Relaxed structures: LaTaO4

The amount of Y in LaTaO4 was varied, by putting it in place of one La atom in cells of 48 and 24 atoms. In each cell the atoms and the lattice relaxed.

LaTaO4 (P21/c), relaxed in HSE06:
{"group": "P2_1/c", "cell": {"a": 7.691, "b": 5.559, "c": 7.799, "beta": 101.25}, "sites": [["La", "4e", 0.1534, 0.2256, 0.4013], ["O", "4e", 0.1194, 0.5178, 0.1693], ["O", "4e", 0.1671, 0.5088, 0.6359], ["O", "4e", 0.3308, 0.6644, 0.9473], ["O", "4e", 0.448, 0.0821, 0.7897], ["Ta", "4e", 0.3336, 0.7349, 0.1963]]}

LaTaO4 (P21/c), relaxed in r2SCAN+SOC:
{"group": "P2_1/c", "cell": {"a": 7.669, "b": 5.575, "c": 7.819, "beta": 101.44}, "sites": [["La", "4e", 0.1554, 0.2273, 0.4029], ["O", "4e", 0.1184, 0.5173, 0.1688], ["O", "4e", 0.165, 0.5098, 0.6368], ["O", "4e", 0.332, 0.6665, 0.9481], ["O", "4e", 0.4474, 0.0832, 0.7892], ["Ta", "4e", 0.3328, 0.7347, 0.198]]}

LaTaO4 (P21/c), relaxed in PBE0:
{"group": "P2_1/c", "cell": {"a": 7.688, "b": 5.56, "c": 7.801, "beta": 101.23}, "sites": [["La", "4e", 0.1535, 0.2259, 0.4012], ["O", "4e", 0.1194, 0.5177, 0.1692], ["O", "4e", 0.1669, 0.5091, 0.636], ["O", "4e", 0.331, 0.6644, 0.9472], ["O", "4e", 0.4479, 0.082, 0.7897], ["Ta", "4e", 0.3336, 0.7347, 0.1958]]}

Y substituting for La in LaTaO4 (P21/c), 12.5% Y, relaxed in HSE06:
48
Lattice="-7.7506 5.6137 -0.0519 7.6333 5.4516 0.0457 1.5858 -5.5445 -7.6038" pbc="T T T"
O -1.085 -1.834 -7.217
O -1.149 3.727 -7.212
La 0.191 -3.976 -6.867
La 0.059 1.577 -6.885
O 2.771 -0.147 -6.682
O -5.066 0.052 -6.616
O 2.242 -2.905 -6.371
O 2.157 2.537 -6.316
Ta 3.767 1.37 -6.135
Ta -3.922 1.504 -6.149
O 5.491 0.441 -5.952
O -2.248 0.497 -6.049
O -3.18 3.231 -5.38
O 4.494 3.169 -5.388
Ta -1.511 -1.262 -5.317
Ta -1.558 4.294 -5.308
O 0.112 -0.037 -5.119
O 0.071 5.49 -5.078
O 7.365 2.808 -4.782
O -0.32 2.897 -4.828
La 2.04 -1.299 -4.594
La 1.995 4.216 -4.552
O 3.331 0.845 -4.215
O -4.344 0.918 -4.232
O 5.762 4.617 -3.374
O -1.924 4.684 -3.411
La -0.527 1.299 -3.047
La -0.565 6.801 -3.029
O -5.894 2.698 -2.825
O 1.799 2.671 -2.723
O 1.413 0.043 -2.503
O 1.353 5.52 -2.394
Ta 3.027 1.239 -2.306
Ta 2.959 6.746 -2.281
O -3.001 2.314 -2.203
O 4.667 2.266 -2.206
O -4.004 5.115 -1.615
Ta 5.38 4.043 -1.481
Ta -2.305 4.115 -1.515
O 3.674 4.99 -1.542
O -0.635 3.001 -1.296
O -0.761 8.478 -1.296
O 6.509 5.499 -1.004
O -1.239 5.606 -1.042
Y 1.351 3.872 -0.781
La 1.295 9.499 -0.74
O 2.614 1.877 -0.39
O 2.591 7.394 -0.39

Y substituting for La in LaTaO4 (P21/c), 12.5% Y, relaxed in PBEsol:
48
Lattice="-7.6688 5.5625 -0.0631 7.5828 5.4432 0.0573 1.5456 -5.5108 -7.5952" pbc="T T T"
O -1.104 -1.852 -7.207
O -1.152 3.681 -7.204
La 0.196 -3.974 -6.863
La 0.079 1.549 -6.88
O 2.693 -0.106 -6.678
O -5.079 0.071 -6.619
O 2.198 -2.842 -6.383
O 2.126 2.575 -6.321
O -2.221 0.495 -6.074
Ta 3.728 1.391 -6.118
Ta -3.895 1.5 -6.142
O 5.455 0.466 -5.968
O -3.182 3.227 -5.355
Ta -1.498 -1.262 -5.324
O 4.429 3.184 -5.346
Ta -1.531 4.265 -5.315
O 0.112 -0.032 -5.099
O 0.086 5.464 -5.056
O 7.33 2.8 -4.77
O -0.294 2.867 -4.827
La 2.032 -1.286 -4.58
La 2.004 4.2 -4.535
O 3.311 0.849 -4.211
O -4.3 0.904 -4.239
O 5.705 4.614 -3.358
O -1.917 4.656 -3.408
La -0.542 1.289 -3.052
La -0.568 6.762 -3.035
O -5.865 2.682 -2.827
O 1.763 2.671 -2.719
O 1.391 0.039 -2.52
O 1.342 5.49 -2.405
Ta 2.994 1.242 -2.292
Ta 2.936 6.72 -2.264
O 4.659 2.249 -2.23
O -2.945 2.269 -2.228
O -3.974 5.069 -1.588
Ta 5.344 4.02 -1.479
Ta -2.275 4.069 -1.523
O 3.63 4.959 -1.501
O -0.615 2.941 -1.284
O -0.726 8.389 -1.279
O -1.173 5.541 -1.038
O 6.515 5.452 -0.99
Y 1.334 3.868 -0.773
La 1.28 9.473 -0.736
O 2.61 1.896 -0.392
O 2.6 7.388 -0.39

Y substituting for La in LaTaO4 (P21/c), 12.5% Y, relaxed in r2SCAN:
48
Lattice="-7.7114 5.6057 -0.0409 7.6265 5.4877 0.035 1.5759 -5.5543 -7.6231" pbc="T T T"
O -1.085 -1.843 -7.234
O -1.13 3.732 -7.228
La 0.202 -4.007 -6.89
La 0.086 1.558 -6.91
O 2.748 -0.112 -6.701
O -5.07 0.071 -6.622
O 2.229 -2.879 -6.398
O 2.16 2.572 -6.338
Ta 3.767 1.394 -6.151
Ta -3.9 1.51 -6.154
O -2.231 0.493 -6.06
O 5.489 0.462 -5.97
O -3.163 3.241 -5.382
O 4.486 3.202 -5.404
Ta -1.494 -1.278 -5.34
Ta -1.523 4.293 -5.328
O 0.124 -0.048 -5.127
O 0.101 5.491 -5.082
O 7.369 2.824 -4.81
O -0.293 2.89 -4.845
La 2.065 -1.298 -4.593
La 2.039 4.231 -4.552
O -4.316 0.926 -4.232
O 3.336 0.875 -4.225
O 5.752 4.63 -3.393
O -1.91 4.675 -3.419
La -0.548 1.3 -3.069
La -0.568 6.817 -3.049
O -5.875 2.701 -2.814
O 1.796 2.697 -2.724
O 1.409 0.058 -2.517
O 1.363 5.549 -2.405
Ta 3.017 1.26 -2.309
Ta 2.963 6.778 -2.283
O -2.974 2.3 -2.203
O 4.675 2.274 -2.22
O -3.974 5.12 -1.606
Ta -2.282 4.108 -1.524
Ta 5.38 4.058 -1.501
O 3.674 5.01 -1.543
O -0.62 2.977 -1.296
O -0.727 8.473 -1.292
O 6.538 5.498 -1.018
O -1.179 5.578 -1.042
Y 1.338 3.906 -0.779
La 1.305 9.549 -0.736
O 2.62 1.898 -0.39
O 2.616 7.425 -0.389

Y substituting for La in LaTaO4 (P21/c), 12.5% Y, relaxed in r2SCAN+SOC:
48
Lattice="-7.7105 5.606 -0.04 7.6241 5.486 0.034 1.5772 -5.5537 -7.6217" pbc="T T T"
O -1.084 -1.842 -7.233
O -1.13 3.733 -7.227
La 0.202 -4.007 -6.889
La 0.084 1.558 -6.909
O 2.749 -0.114 -6.7
O -5.069 0.071 -6.619
O 2.23 -2.88 -6.396
O 2.16 2.571 -6.337
Ta 3.767 1.394 -6.151
Ta -3.898 1.51 -6.153
O -2.231 0.492 -6.058
O 5.488 0.461 -5.968
O -3.162 3.24 -5.382
O 4.486 3.201 -5.404
Ta -1.494 -1.277 -5.338
Ta -1.523 4.293 -5.326
O 0.124 -0.048 -5.126
O 0.1 5.491 -5.081
O 7.368 2.824 -4.811
O -0.293 2.89 -4.844
La 2.065 -1.298 -4.593
La 2.039 4.23 -4.551
O -4.314 0.927 -4.23
O 3.336 0.875 -4.225
O 5.75 4.629 -3.393
O -1.91 4.674 -3.418
La -0.547 1.3 -3.068
La -0.569 6.817 -3.049
O -5.874 2.701 -2.812
O 1.796 2.696 -2.723
O 1.409 0.058 -2.516
O 1.362 5.548 -2.405
Ta 3.016 1.259 -2.31
Ta 2.962 6.776 -2.283
O -2.974 2.301 -2.201
O 4.673 2.274 -2.22
O -3.973 5.12 -1.606
Ta -2.282 4.109 -1.523
Ta 5.378 4.058 -1.501
O 3.674 5.009 -1.544
O -0.62 2.978 -1.295
O -0.728 8.473 -1.291
O 6.536 5.498 -1.02
O -1.18 5.579 -1.042
Y 1.34 3.904 -0.779
La 1.305 9.547 -0.735
O 2.62 1.896 -0.39
O 2.615 7.423 -0.389

Y substituting for La in LaTaO4 (P21/c), 12.5% Y, relaxed in PBE0:
48
Lattice="-7.7459 5.6137 -0.0522 7.6308 5.4545 0.0459 1.5838 -5.5457 -7.6055" pbc="T T T"
O -1.086 -1.835 -7.218
O -1.149 3.727 -7.213
La 0.191 -3.979 -6.869
La 0.06 1.575 -6.887
O 2.768 -0.145 -6.684
O -5.065 0.054 -6.618
O 2.24 -2.903 -6.374
O 2.156 2.539 -6.318
Ta -3.92 1.505 -6.153
O -2.246 0.497 -6.051
Ta 3.766 1.372 -6.139
O 5.49 0.443 -5.954
O -3.18 3.233 -5.381
O 4.491 3.172 -5.388
Ta -1.511 -1.263 -5.317
Ta -1.557 4.295 -5.308
O 0.111 -0.038 -5.12
O 0.072 5.491 -5.079
O 7.363 2.81 -4.784
O -0.319 2.897 -4.829
La 2.041 -1.3 -4.594
La 1.998 4.217 -4.552
O 3.33 0.847 -4.216
O -4.341 0.919 -4.233
O 5.758 4.619 -3.374
O -1.924 4.684 -3.412
La -0.53 1.3 -3.049
La -0.566 6.804 -3.031
O -5.891 2.698 -2.826
O 1.798 2.672 -2.723
O 1.412 0.045 -2.504
O 1.353 5.523 -2.395
Ta 3.026 1.24 -2.308
Ta 2.959 6.748 -2.283
O -2.997 2.313 -2.204
O 4.668 2.266 -2.207
O -4.002 5.115 -1.615
Ta 5.378 4.043 -1.479
Ta -2.303 4.115 -1.514
O 3.671 4.991 -1.541
O -0.634 3 -1.296
O -0.759 8.479 -1.295
O 6.509 5.498 -1.004
O -1.236 5.604 -1.042
Y 1.351 3.876 -0.782
La 1.295 9.505 -0.74
O 2.614 1.879 -0.39
O 2.593 7.397 -0.39

Y substituting for La in LaTaO4 (P21/c), 25% Y, relaxed in HSE06:
24
Lattice="0.0896 -5.5052 0.0048 -7.6872 0.1239 -0.0732 1.5016 -0.0181 -7.572" pbc="T T T"
O -1.106 -1.798 -7.18
La 0.123 -3.918 -6.848
O -4.939 -0.047 -6.727
O -5.452 -2.848 -6.411
Ta -3.86 -4.028 -6.171
O -2.142 -4.967 -5.999
O -3.129 -2.275 -5.372
Ta -1.522 -1.219 -5.288
O 0.122 -0.015 -5.075
O -0.26 -2.595 -4.794
La -5.663 -1.21 -4.638
O -4.321 -4.576 -4.253
O -1.894 -0.798 -3.402
La -0.422 -4.211 -3.006
O -5.823 -2.774 -2.787
O -6.296 0.097 -2.448
Ta -4.594 -4.202 -2.333
O -2.922 -3.191 -2.228
O -3.988 -0.445 -1.581
Ta -2.253 -1.386 -1.519
O -0.573 -2.474 -1.286
O -1.128 -5.383 -1.041
Y -6.239 -1.54 -0.848
O -4.96 -3.487 -0.454

Y substituting for La in LaTaO4 (P21/c), 25% Y, relaxed in PBEsol:
24
Lattice="0.082 -5.4777 0.0052 -7.6254 0.1137 -0.0874 1.4753 -0.0159 -7.5634" pbc="T T T"
O -1.127 -1.813 -7.172
La 0.125 -3.909 -6.844
O -4.95 -0.03 -6.736
O -5.43 -2.806 -6.431
Ta -3.846 -3.999 -6.169
O -2.126 -4.935 -6.022
O -3.146 -2.248 -5.348
Ta -1.513 -1.212 -5.29
O 0.121 -0.006 -5.058
O -0.249 -2.589 -4.792
La -5.614 -1.212 -4.639
O -4.288 -4.563 -4.261
O -1.905 -0.786 -3.401
La -0.443 -4.188 -3.008
O -5.802 -2.764 -2.797
O -6.263 0.078 -2.474
Ta -4.573 -4.193 -2.336
O -2.88 -3.199 -2.258
O -3.984 -0.463 -1.556
Ta -2.24 -1.397 -1.525
O -0.565 -2.488 -1.276
O -1.102 -5.373 -1.039
Y -6.193 -1.533 -0.853
O -4.908 -3.455 -0.467

Y substituting for La in LaTaO4 (P21/c), 25% Y, relaxed in r2SCAN:
24
Lattice="0.0797 -5.5192 0.005 -7.6677 0.1107 -0.0678 1.5033 -0.0152 -7.5893" pbc="T T T"
O -1.11 -1.806 -7.195
La 0.13 -3.944 -6.871
O -4.945 -0.031 -6.741
O -5.441 -2.843 -6.43
Ta -3.854 -4.036 -6.181
O -2.139 -4.981 -6.008
O -3.133 -2.276 -5.375
Ta -1.511 -1.229 -5.305
O 0.131 -0.02 -5.081
O -0.252 -2.608 -4.809
La -5.625 -1.226 -4.633
O -4.309 -4.583 -4.256
O -1.902 -0.813 -3.411
La -0.449 -4.22 -3.023
O -5.816 -2.785 -2.782
O -6.285 0.092 -2.451
Ta -4.594 -4.22 -2.331
O -2.906 -3.218 -2.233
O -3.986 -0.459 -1.572
Ta -2.248 -1.402 -1.526
O -0.57 -2.495 -1.286
O -1.114 -5.421 -1.044
Y -6.229 -1.543 -0.838
O -4.939 -3.499 -0.447

Y substituting for La in LaTaO4 (P21/c), 25% Y, relaxed in r2SCAN+SOC:
24
Lattice="0.0809 -5.5185 0.0048 -7.6673 0.1123 -0.0655 1.5054 -0.0157 -7.5864" pbc="T T T"
O -1.107 -1.804 -7.193
La 0.13 -3.942 -6.87
O -4.942 -0.032 -6.735
O -5.438 -2.843 -6.426
Ta -3.852 -4.036 -6.175
O -2.137 -4.98 -6.004
O -3.128 -2.276 -5.374
Ta -1.508 -1.229 -5.304
O 0.132 -0.02 -5.08
O -0.249 -2.607 -4.807
La -5.624 -1.225 -4.628
O -4.308 -4.581 -4.252
O -1.9 -0.813 -3.41
La -0.446 -4.219 -3.023
O -5.815 -2.784 -2.778
O -6.284 0.092 -2.447
Ta -4.593 -4.218 -2.326
O -2.907 -3.215 -2.23
O -3.983 -0.457 -1.571
Ta -2.247 -1.4 -1.527
O -0.569 -2.494 -1.286
O -1.112 -5.419 -1.045
Y -6.227 -1.544 -0.834
O -4.938 -3.5 -0.444

Y substituting for La in LaTaO4 (P21/c), 25% Y, relaxed in PBE0:
24
Lattice="0.0889 -5.5065 0.0049 -7.6834 0.123 -0.0738 1.5002 -0.0178 -7.5734" pbc="T T T"
O -1.108 -1.799 -7.181
La 0.123 -3.921 -6.85
O -4.939 -0.045 -6.729
O -5.45 -2.848 -6.413
Ta -3.859 -4.028 -6.174
O -2.141 -4.968 -6
O -3.13 -2.274 -5.372
Ta -1.522 -1.219 -5.288
O 0.121 -0.015 -5.075
O -0.261 -2.596 -4.795
La -5.659 -1.212 -4.639
O -4.318 -4.578 -4.254
O -1.895 -0.799 -3.403
La -0.425 -4.211 -3.008
O -5.821 -2.775 -2.788
O -6.294 0.097 -2.45
Ta -4.592 -4.205 -2.335
O -2.92 -3.194 -2.23
O -3.988 -0.446 -1.581
Ta -2.252 -1.388 -1.518
O -0.572 -2.475 -1.286
O -1.128 -5.386 -1.042
Y -6.235 -1.538 -0.849
O -4.956 -3.488 -0.454
